Relaxed structures: MnCo2CuN

In MnCo2CuN, one Cu atom in 6 was replaced by Zn or Ag. All runs used one cell of 30 atoms, in which the atoms and the lattice relaxed.

MnCo2CuN (P2/m), spin-polarized, relaxed in PBEsol:
{"group": "P2/m", "cell": {"a": 3.683, "b": 3.682, "c": 3.721, "beta": 90.02}, "sites": [["Co", "1f", 0, 0.5, 0.5], ["Co", "1g", 0.5, 0, 0.5], ["Cu", "1e", 0.5, 0.5, 0], ["Mn", "1a", 0, 0, 0], ["N", "1c", 0, 0, 0.5]]}

Zn substituting for Cu in MnCo2CuN (P2/m), 1 in 6, spin-polarized, relaxed in PBEsol:
{"group": "C2/m", "cell": {"a": 10.466, "b": 7.372, "c": 8.296, "beta": 108.75}, "sites": [["Co", "4e", 0.25, 0.25, 0], ["Co", "4i", 0.0868, 0, 0.827], ["Co", "4i", 0.0869, 0.5, 0.8282], ["Co", "4i", 0.2491, 0, 0.5006], ["Co", "8j", 0.0815, 0.2502, 0.3357], ["Cu", "2d", 0, 0.5, 0.5], ["Cu", "4i", 0.1632, 0, 0.1661], ["Cu", "4i", 0.1643, 0.5, 0.1661], ["Mn", "4g", 0, 0.2502, 0], ["Mn", "8j", 0.1694, 0.2525, 0.6687], ["N", "4f", 0.25, 0.25, 0.5], ["N", "8j", 0.0839, 0.2502, 0.8335], ["Zn", "2c", 0, 0, 0.5]]}

Zn substituting for Cu in MnCo2CuN (P2/m), 1 in 6, spin-polarized, relaxed in r2SCAN (doubtful):
{"group": "C2/m", "cell": {"a": 10.78, "b": 7.468, "c": 8.617, "beta": 110.47}, "sites": [["Co", "4e", 0.25, 0.25, 0], ["Co", "4i", 0.0838, 0.5, 0.834], ["Co", "4i", 0.0841, 0, 0.8335], ["Co", "4i", 0.2498, 0, 0.5006], ["Co", "8j", 0.0828, 0.2504, 0.3341], ["Cu", "2d", 0, 0.5, 0.5], ["Cu", "4i", 0.1657, 0, 0.1659], ["Cu", "4i", 0.1664, 0.5, 0.1666], ["Mn", "4g", 0, 0.2497, 0], ["Mn", "8j", 0.1688, 0.253, 0.6688], ["N", "4f", 0.25, 0.25, 0.5], ["N", "8j", 0.0832, 0.2501, 0.8334], ["Zn", "2c", 0, 0, 0.5]]}

Zn substituting for Cu in MnCo2CuN (P2/m), 1 in 6, spin-polarized, relaxed in HSE06 (doubtful):
{"group": "C2/m", "cell": {"a": 10.956, "b": 7.626, "c": 8.731, "beta": 109.93}, "sites": [["Co", "4e", 0.25, 0.25, 0], ["Co", "4i", 0.0833, 0.5, 0.8332], ["Co", "4i", 0.084, 0, 0.834], ["Co", "4i", 0.2493, 0.5, 0.499], ["Co", "8j", 0.0832, 0.2503, 0.3332], ["Cu", "2d", 0, 0.5, 0.5], ["Cu", "4i", 0.1656, 0, 0.1668], ["Cu", "4i", 0.1661, 0.5, 0.1661], ["Mn", "4g", 0, 0.2494, 0], ["Mn", "8j", 0.1688, 0.2527, 0.6688], ["N", "4f", 0.25, 0.25, 0.5], ["N", "8j", 0.0836, 0.2503, 0.8337], ["Zn", "2c", 0, 0, 0.5]]}

Ag substituting for Cu in MnCo2CuN (P2/m), 1 in 6, spin-polarized, relaxed in PBEsol:
{"group": "C2/m", "cell": {"a": 10.518, "b": 7.393, "c": 8.348, "beta": 109.01}, "sites": [["Ag", "2c", 0, 0, 0.5], ["Co", "4e", 0.25, 0.25, 0], ["Co", "4i", 0.0812, 0.5, 0.8377], ["Co", "4i", 0.0812, 0, 0.8445], ["Co", "4i", 0.2445, 0.5, 0.5025], ["Co", "8j", 0.087, 0.2557, 0.3258], ["Cu", "2d", 0, 0.5, 0.5], ["Cu", "4i", 0.1651, 0, 0.1643], ["Cu", "4i", 0.1704, 0.5, 0.1658], ["Mn", "4g", 0, 0.2509, 0], ["Mn", "8j", 0.172, 0.2623, 0.6727], ["N", "4f", 0.25, 0.25, 0.5], ["N", "8j", 0.083, 0.2496, 0.8327]]}

Ag substituting for Cu in MnCo2CuN (P2/m), 1 in 6, spin-polarized, relaxed in r2SCAN (doubtful):
{"group": "C2/m", "cell": {"a": 10.827, "b": 7.486, "c": 8.657, "beta": 110.62}, "sites": [["Ag", "2c", 0, 0, 0.5], ["Co", "4e", 0.25, 0.25, 0], ["Co", "4i", 0.0843, 0.5, 0.835], ["Co", "4i", 0.0844, 0, 0.8395], ["Co", "4i", 0.2473, 0.5, 0.4999], ["Co", "8j", 0.0842, 0.2544, 0.331], ["Cu", "2d", 0, 0.5, 0.5], ["Cu", "4i", 0.1642, 0, 0.1651], ["Cu", "4i", 0.1674, 0.5, 0.1662], ["Mn", "4g", 0, 0.2514, 0], ["Mn", "8j", 0.1708, 0.2564, 0.6712], ["N", "4f", 0.25, 0.25, 0.5], ["N", "8j", 0.0833, 0.2502, 0.8334]]}

Ag substituting for Cu in MnCo2CuN (P2/m), 1 in 6, spin-polarized, relaxed in HSE06 (doubtful):
{"group": "C2/m", "cell": {"a": 10.982, "b": 7.65, "c": 8.761, "beta": 109.98}, "sites": [["Ag", "2c", 0, 0, 0.5], ["Co", "4e", 0.25, 0.25, 0], ["Co", "4i", 0.0847, 0.5, 0.8366], ["Co", "4i", 0.0849, 0, 0.839], ["Co", "4i", 0.2481, 0.5, 0.4995], ["Co", "8j", 0.0837, 0.2548, 0.332], ["Cu", "2d", 0, 0.5, 0.5], ["Cu", "4i", 0.1646, 0, 0.1657], ["Cu", "4i", 0.1678, 0.5, 0.167], ["Mn", "4g", 0, 0.2524, 0], ["Mn", "8j", 0.1698, 0.2551, 0.6699], ["N", "4f", 0.25, 0.25, 0.5], ["N", "8j", 0.0835, 0.2501, 0.8336]]}
